Relaxed structures: Bi4Si3O12

In Bi4Si3O12, one Bi atom in 8 was replaced by V, Ga or Nb. All runs used one cell of 38 atoms, in which the atoms and the lattice relaxed.

Bi4Si3O12 (I-43d), relaxed in vdW-DF3-opt2 (Quantum ESPRESSO):
{"group": "I-43d", "cell": {"a": 10.313}, "sites": [["Bi", "16c", 0.0807, 0.4193, 0.5807], ["O", "48e", 0.039, 0.3803, 0.1894], ["Si", "12b", 0, 0.25, 0.875]]}

V substituting for Bi in Bi4Si3O12 (I-43d), 1 in 8, spin-polarized, relaxed in r2SCAN (our DFT code):
{"group": "R3", "cell": {"a": 14.373, "c": 8.933}, "sites": [["Bi", "3a", 0, 0, 0.1576], ["Bi", "9b", 0.0544, 0.6079, 0.9428], ["Bi", "9b", 0.0547, 0.2733, 0.7738], ["O", "9b", 0.023, 0.9017, 0.8166], ["O", "9b", 0.0303, 0.1295, 0.3105], ["O", "9b", 0.0477, 0.6724, 0.5165], ["O", "9b", 0.0509, 0.373, 0.0358], ["O", "9b", 0.1591, 0.0091, 0.594], ["O", "9b", 0.163, 0.405, 0.5659], ["O", "9b", 0.1644, 0.7522, 0.0656], ["O", "9b", 0.166, 0.6763, 0.7567], ["Si", "9b", 0.1659, 0.7072, 0.582], ["Si", "9b", 0.1718, 0.4654, 0.0865], ["V", "3a", 0, 0, 0.7028]]}

V substituting for Bi in Bi4Si3O12 (I-43d), 1 in 8, spin-polarized, relaxed in PBEsol (our DFT code):
{"group": "R3", "cell": {"a": 14.332, "c": 8.901}, "sites": [["Bi", "3a", 0, 0, 0.1551], ["Bi", "9b", 0.0533, 0.606, 0.9434], ["Bi", "9b", 0.0564, 0.2744, 0.7755], ["O", "9b", 0.0234, 0.9029, 0.8162], ["O", "9b", 0.0316, 0.1307, 0.31], ["O", "9b", 0.0468, 0.6698, 0.5126], ["O", "9b", 0.0509, 0.3715, 0.0343], ["O", "9b", 0.1578, 0.009, 0.5959], ["O", "9b", 0.1618, 0.402, 0.566], ["O", "9b", 0.1632, 0.7518, 0.0677], ["O", "9b", 0.1672, 0.6764, 0.7574], ["Si", "9b", 0.1657, 0.7071, 0.5815], ["Si", "9b", 0.172, 0.4655, 0.0875], ["V", "3a", 0, 0, 0.7017]]}

Ga substituting for Bi in Bi4Si3O12 (I-43d), 1 in 8, relaxed in r2SCAN (our DFT code):
{"group": "R3", "cell": {"a": 14.47, "c": 8.935}, "sites": [["Bi", "3a", 0, 0, 0.1639], ["Bi", "9b", 0.0546, 0.2759, 0.7707], ["Bi", "9b", 0.0554, 0.6094, 0.9426], ["Ga", "3a", 0, 0, 0.7348], ["O", "9b", 0.0252, 0.8995, 0.8161], ["O", "9b", 0.0299, 0.1293, 0.3129], ["O", "9b", 0.0483, 0.6756, 0.5177], ["O", "9b", 0.0509, 0.3732, 0.0295], ["O", "9b", 0.1632, 0.4066, 0.5642], ["O", "9b", 0.1646, 0.7536, 0.0631], ["O", "9b", 0.1664, 0.6776, 0.7562], ["O", "9b", 0.1669, 0.0107, 0.5936], ["Si", "9b", 0.1656, 0.7086, 0.5818], ["Si", "9b", 0.1704, 0.4633, 0.0853]]}

Ga substituting for Bi in Bi4Si3O12 (I-43d), 1 in 8, relaxed in PBEsol (our DFT code):
{"group": "R3", "cell": {"a": 14.385, "c": 8.905}, "sites": [["Bi", "3a", 0, 0, 0.1571], ["Bi", "9b", 0.0539, 0.6068, 0.9435], ["Bi", "9b", 0.0565, 0.2758, 0.7734], ["Ga", "3a", 0, 0, 0.7218], ["O", "9b", 0.027, 0.9021, 0.818], ["O", "9b", 0.0313, 0.1301, 0.3103], ["O", "9b", 0.0473, 0.6731, 0.5143], ["O", "9b", 0.051, 0.3722, 0.0306], ["O", "9b", 0.1606, 0.0091, 0.5948], ["O", "9b", 0.162, 0.4038, 0.5638], ["O", "9b", 0.1634, 0.7526, 0.0664], ["O", "9b", 0.1677, 0.6785, 0.7579], ["Si", "9b", 0.1655, 0.7079, 0.5816], ["Si", "9b", 0.1715, 0.4648, 0.0859]]}

Ga substituting for Bi in Bi4Si3O12 (I-43d), 1 in 8, relaxed in vdW-DF3-opt2 (Quantum ESPRESSO):
{"group": "R3", "cell": {"a": 14.403, "c": 8.93}, "sites": [["Bi", "3a", 0, 0, 0.1525], ["Bi", "9b", 0.0522, 0.6043, 0.9436], ["Bi", "9b", 0.0567, 0.4489, 0.4424], ["Ga", "3a", 0, 0, 0.7151], ["O", "9b", 0.0271, 0.9036, 0.8195], ["O", "9b", 0.0311, 0.1312, 0.3078], ["O", "9b", 0.0471, 0.6707, 0.5122], ["O", "9b", 0.0521, 0.3703, 0.0334], ["O", "9b", 0.1574, 0.0078, 0.5946], ["O", "9b", 0.162, 0.4023, 0.5629], ["O", "9b", 0.1629, 0.7508, 0.0692], ["O", "9b", 0.1679, 0.6788, 0.7576], ["Si", "9b", 0.1656, 0.7075, 0.581], ["Si", "9b", 0.1725, 0.4656, 0.0866]]}

Ga substituting for Bi in Bi4Si3O12 (I-43d), 1 in 8, relaxed in HSE06 (our DFT code):
{"group": "R3", "cell": {"a": 14.648, "c": 9.004}, "sites": [["Bi", "3a", 0, 0, 0.1786], ["Bi", "9b", 0.0496, 0.276, 0.7653], ["Bi", "9b", 0.0515, 0.7764, 0.2733], ["Ga", "3a", 0, 0, 0.7649], ["O", "9b", 0.0239, 0.8963, 0.8165], ["O", "9b", 0.0288, 0.129, 0.3181], ["O", "9b", 0.0494, 0.6781, 0.5196], ["O", "9b", 0.0515, 0.3735, 0.0228], ["O", "9b", 0.1636, 0.4072, 0.5634], ["O", "9b", 0.1651, 0.7551, 0.0599], ["O", "9b", 0.1665, 0.6795, 0.7555], ["O", "9b", 0.17, 0.4886, 0.2581], ["Si", "9b", 0.1653, 0.7103, 0.5826], ["Si", "9b", 0.1686, 0.4602, 0.0837]]}

Nb substituting for Bi in Bi4Si3O12 (I-43d), 1 in 8, spin-polarized, relaxed in r2SCAN (our DFT code):
{"group": "R3", "cell": {"a": 14.443, "c": 8.915}, "sites": [["Bi", "3a", 0, 0, 0.6576], ["Bi", "9b", 0.055, 0.2748, 0.2764], ["Bi", "9b", 0.055, 0.608, 0.445], ["Nb", "3a", 0, 0, 0.1865], ["O", "9b", 0.0242, 0.8969, 0.315], ["O", "9b", 0.0292, 0.1292, 0.8091], ["O", "9b", 0.0472, 0.6778, 0.0216], ["O", "9b", 0.0508, 0.3735, 0.5339], ["O", "9b", 0.1604, 0.0088, 0.0931], ["O", "9b", 0.1629, 0.4062, 0.0666], ["O", "9b", 0.1647, 0.7536, 0.5648], ["O", "9b", 0.1659, 0.6776, 0.2583], ["Si", "9b", 0.1647, 0.7081, 0.0833], ["Si", "9b", 0.1714, 0.4648, 0.5849]]}

Nb substituting for Bi in Bi4Si3O12 (I-43d), 1 in 8, spin-polarized, relaxed in PBEsol (our DFT code):
{"group": "R3", "cell": {"a": 14.393, "c": 8.887}, "sites": [["Bi", "3a", 0, 0, 0.1543], ["Bi", "9b", 0.0537, 0.6058, 0.9453], ["Bi", "9b", 0.0569, 0.4472, 0.4452], ["Nb", "3a", 0, 0, 0.6851], ["O", "9b", 0.0241, 0.8982, 0.8141], ["O", "9b", 0.0306, 0.1305, 0.3076], ["O", "9b", 0.0463, 0.6751, 0.5172], ["O", "9b", 0.051, 0.3724, 0.0338], ["O", "9b", 0.1576, 0.0083, 0.5949], ["O", "9b", 0.1615, 0.4032, 0.5675], ["O", "9b", 0.1635, 0.7529, 0.067], ["O", "9b", 0.1669, 0.6772, 0.7586], ["Si", "9b", 0.1645, 0.708, 0.5828], ["Si", "9b", 0.1723, 0.4656, 0.0861]]}
